Relaxed structures: CoCl2

A second layer was laid on a sheet of CoCl2, in different stackings. The atoms and the in-plane lattice relaxed, and the threefold axis kept the layers from sliding.

A sheet of CoCl2, spin-polarized, relaxed in rev-vdW-DF2 (VASP):
3
Lattice="3.4745 0 0 -1.7373 3.009 0 0 0 15.6832" pbc="T T F"
Cl 1.737 1.003 6.496
Co 0 0 7.842
Cl 0 2.006 9.188

A sheet of CoCl2, two layers, parallel, Cl over Cl, spin-polarized, relaxed in rev-vdW-DF2 (VASP):
6
Lattice="3.4723 0 0 -1.7361 3.0071 0 0 0 22.0775" pbc="T T F"
Cl 0 0 6.573
Co 0 2.005 7.918
Cl 1.736 1.002 9.263
Cl 1.736 1.002 12.814
Co 0 0 14.159
Cl 0 2.005 15.505

A sheet of CoCl2, two layers, parallel, Cl over Co, spin-polarized, relaxed in rev-vdW-DF2 (VASP):
6
Lattice="3.4745 0 0 -1.7373 3.009 0 0 0 21.3775" pbc="T T F"
Cl 0 0 6.462
Co 0 2.006 7.808
Cl 1.737 1.003 9.153
Cl 0 2.006 12.224
Co 1.737 1.003 13.569
Cl 0 0 14.915

A sheet of CoCl2, two layers, parallel, Cl over a deeper Cl, spin-polarized, relaxed in rev-vdW-DF2 (VASP):
6
Lattice="3.4759 0 0 -1.738 3.0102 0 0 0 21.3775" pbc="T T F"
Cl 0 0 6.478
Co 0 2.007 7.823
Cl 1.738 1.003 9.167
Cl 0 0 12.211
Co 0 2.007 13.554
Cl 1.738 1.003 14.9

A sheet of CoCl2, two layers, turned 180°, Cl over a deeper Cl, spin-polarized, relaxed in rev-vdW-DF2 (VASP):
6
Lattice="3.4754 0 0 -1.7377 3.0098 0 0 0 21.3775" pbc="T T F"
Cl 0 0 6.47
Co 0 2.007 7.816
Cl 1.738 1.003 9.16
Cl 0 0 12.218
Co 1.738 1.003 13.562
Cl 0 2.007 14.908
